Relaxed structures: Pt6AuIn

In Pt6AuIn, one Pt atom in 24 (next to 4 Au and 8 Pt) was replaced by Ga or Ag. All runs used one cell of 32 atoms, in which the atoms and the lattice relaxed.

Pt6AuIn (P4/mmm), relaxed in SOGGA (VASP):
{"group": "P4/mmm", "cell": {"a": 3.943, "c": 7.977}, "sites": [["Au", "1c", 0.5, 0.5, 0], ["In", "1d", 0.5, 0.5, 0.5], ["Pt", "1a", 0, 0, 0], ["Pt", "1b", 0, 0, 0.5], ["Pt", "4i", 0, 0.5, 0.2496]]}

Ga substituting for Pt (next to 4 Au and 8 Pt) in Pt6AuIn (P4/mmm), 1 in 24, relaxed in r2SCAN (VASP):
{"group": "I4/mmm", "cell": {"a": 8.049, "c": 15.837}, "sites": [["Au", "8h", 0.2497, 0.2497, 0], ["Ga", "2a", 0, 0, 0], ["In", "8f", 0.25, 0.25, 0.25], ["Pt", "2b", 0, 0, 0.5], ["Pt", "4c", 0, 0.5, 0], ["Pt", "4d", 0, 0.5, 0.25], ["Pt", "4e", 0, 0, 0.2499], ["Pt", "16n", 0, 0.2477, 0.1238], ["Pt", "16n", 0, 0.25, 0.3752]]}

Ga substituting for Pt (next to 4 Au and 8 Pt) in Pt6AuIn (P4/mmm), 1 in 24, relaxed in PBEsol (VASP):
{"group": "I4/mmm", "cell": {"a": 7.99, "c": 15.737}, "sites": [["Au", "8h", 0.2498, 0.2498, 0], ["Ga", "2a", 0, 0, 0], ["In", "8f", 0.25, 0.25, 0.25], ["Pt", "2b", 0, 0, 0.5], ["Pt", "4c", 0, 0.5, 0], ["Pt", "4d", 0, 0.5, 0.25], ["Pt", "4e", 0, 0, 0.2497], ["Pt", "16n", 0, 0.2482, 0.1236], ["Pt", "16n", 0, 0.2499, 0.3755]]}

Ga substituting for Pt (next to 4 Au and 8 Pt) in Pt6AuIn (P4/mmm), 1 in 24, relaxed in SOGGA (VASP):
{"group": "I4/mmm", "cell": {"a": 7.948, "c": 15.708}, "sites": [["Au", "8h", 0.2496, 0.2496, 0], ["Ga", "2a", 0, 0, 0], ["In", "8f", 0.25, 0.25, 0.25], ["Pt", "2b", 0, 0, 0.5], ["Pt", "4c", 0, 0.5, 0], ["Pt", "4d", 0, 0.5, 0.25], ["Pt", "4e", 0, 0, 0.2497], ["Pt", "16n", 0, 0.2484, 0.1235], ["Pt", "16n", 0, 0.2498, 0.3757]]}

Ag substituting for Pt (next to 4 Au and 8 Pt) in Pt6AuIn (P4/mmm), 1 in 24, relaxed in r2SCAN (VASP):
{"group": "I4/mmm", "cell": {"a": 8.008, "c": 16.067}, "sites": [["Ag", "2a", 0, 0, 0], ["Au", "8h", 0.2489, 0.2489, 0], ["In", "8f", 0.25, 0.25, 0.25], ["Pt", "2b", 0, 0, 0.5], ["Pt", "4c", 0, 0.5, 0], ["Pt", "4d", 0, 0.5, 0.25], ["Pt", "4e", 0, 0, 0.2505], ["Pt", "16n", 0, 0.2496, 0.3753], ["Pt", "16n", 0, 0.2512, 0.1266]]}

Ag substituting for Pt (next to 4 Au and 8 Pt) in Pt6AuIn (P4/mmm), 1 in 24, relaxed in PBEsol (VASP):
{"group": "I4/mmm", "cell": {"a": 7.949, "c": 15.946}, "sites": [["Ag", "2a", 0, 0, 0], ["Au", "8h", 0.249, 0.249, 0], ["In", "8f", 0.25, 0.25, 0.25], ["Pt", "2b", 0, 0, 0.5], ["Pt", "4c", 0, 0.5, 0], ["Pt", "4d", 0, 0.5, 0.25], ["Pt", "4e", 0, 0, 0.2504], ["Pt", "16n", 0, 0.2496, 0.3756], ["Pt", "16n", 0, 0.2511, 0.126]]}

Ag substituting for Pt (next to 4 Au and 8 Pt) in Pt6AuIn (P4/mmm), 1 in 24, relaxed in SOGGA (VASP):
{"group": "I4/mmm", "cell": {"a": 7.911, "c": 15.902}, "sites": [["Ag", "2a", 0, 0, 0], ["Au", "8h", 0.2491, 0.2491, 0], ["In", "8f", 0.25, 0.25, 0.25], ["Pt", "2b", 0, 0, 0.5], ["Pt", "4c", 0, 0.5, 0], ["Pt", "4d", 0, 0.5, 0.25], ["Pt", "4e", 0, 0, 0.2502], ["Pt", "16n", 0, 0.2495, 0.3756], ["Pt", "16n", 0, 0.2512, 0.1258]]}
